Relaxed structures: CoTiO3

In CoTiO3, a fraction x of the Ti atoms was replaced by Sn. Every composition used one cell of 10 atoms with 2 of these sites, and the atoms and the lattice relaxed.

Co2TiSnO6 (R3), spin-polarized, relaxed in PBE:
{"group": "R3", "cell": {"a": 5.213, "c": 14.087}, "sites": [["Co", "3a", 0, 0, 0.3569], ["Co", "3a", 0, 0, 0.6461], ["O", "9b", 0.033, 0.6889, 0.9138], ["O", "9b", 0.0404, 0.3685, 0.4184], ["Sn", "3a", 0, 0, 0.1445], ["Ti", "3a", 0, 0, 0.8559]]}

CoSnO3 (R-3), spin-polarized, relaxed in PBE:
{"group": "R-3", "cell": {"a": 5.348, "c": 14.186}, "sites": [["Co", "6c", 0, 0, 0.359], ["O", "18f", 0.0031, 0.7002, 0.7509], ["Sn", "6c", 0, 0, 0.1472]]}
